Relaxed structures: Pt6Ge2Si

One point defect at a time was put into Pt6Ge2Si: Ge vacancy; Pt-on-Ge antisite; Si-on-Pt antisite (11-fold site). The perfect cell has 27 atoms. Its lattice was held, and the atoms relaxed.

Pt6Ge2Si (P31m), relaxed in LDA (VASP):
{"group": "P31m", "cell": {"a": 6.587, "c": 3.523}, "sites": [["Ge", "2b", "1/3", "2/3", 0.0002], ["Pt", "3c", 0, 0.2687, 0], ["Pt", "3c", 0, 0.6206, 0.4999], ["Si", "1a", 0, 0, 0.5]]}

A neutral Ge vacancy in Pt6Ge2Si (P31m), 27-atom cell, relaxed in LDA (VASP):
{"group": "R3", "cell": {"a": 11.408, "c": 10.57}, "sites": [["Ge", "3a", 0, 0, 0.0498], ["Ge", "3a", 0, 0, 0.6982], ["Ge", "9b", 0.0104, 0.6732, 0.9951], ["Pt", "9b", 0.068, 0.8943, 0.5078], ["Pt", "9b", 0.0802, 0.8602, 0.16], ["Pt", "9b", 0.091, 0.8669, 0.8248], ["Pt", "9b", 0.1761, 0.4116, 0.3451], ["Pt", "9b", 0.1853, 0.4435, 0.9938], ["Pt", "9b", 0.1876, 0.4306, 0.6475], ["Si", "9b", 0.0119, 0.3374, 0.1654]]}

A neutral Pt-on-Ge antisite in Pt6Ge2Si (P31m), 27-atom cell, relaxed in LDA (VASP):
{"group": "R3", "cell": {"a": 11.408, "c": 10.57}, "sites": [["Ge", "3a", 0, 0, 0.032], ["Ge", "3a", 0, 0, 0.5895], ["Ge", "9b", 0.0104, 0.6726, 0.9882], ["Pt", "3a", 0, 0, 0.345], ["Pt", "9b", 0.0679, 0.894, 0.8424], ["Pt", "9b", 0.0797, 0.8499, 0.4946], ["Pt", "9b", 0.0829, 0.8719, 0.1724], ["Pt", "9b", 0.1548, 0.4038, 0.9964], ["Pt", "9b", 0.18, 0.4129, 0.6849], ["Pt", "9b", 0.1871, 0.4351, 0.3303], ["Si", "9b", 0.017, 0.3412, 0.5019]]}

A neutral Si-on-Pt antisite (11-fold site) in Pt6Ge2Si (P31m), 27-atom cell, relaxed in LDA (VASP):
27
Lattice="-3.2933 5.7041 3.5232 -3.2933 -5.7041 3.5232 6.5865 0 3.5232" pbc="T T T"
Si -0.135 0 1.653
Ge -0.015 -3.623 3.465
Ge 3.154 -1.885 3.475
Pt 1.598 0 3.455
Ge 3.154 1.885 3.475
Ge -0.015 3.623 3.465
Pt -1.043 -1.426 3.572
Pt -1.043 1.426 3.572
Pt -2.318 -3.498 5.198
Pt 3.986 0 5.158
Pt -2.318 3.498 5.198
Pt 1.141 -2.162 5.259
Si -0.05 0 5.349
Pt 1.141 2.162 5.259
Pt -2.581 0 5.48
Pt 2.34 -4.292 6.744
Pt 2.34 4.292 6.744
Ge 3.202 -1.954 6.888
Ge 3.202 1.954 6.888
Pt -0.859 -1.481 7.139
Pt 1.792 0 7.148
Pt -0.859 1.481 7.139
Pt -4.223 0 7.806
Si -1.987 0 8.64
Pt 1.301 -2.289 8.73
Pt 1.301 2.289 8.73
Si 0.966 0 9.398
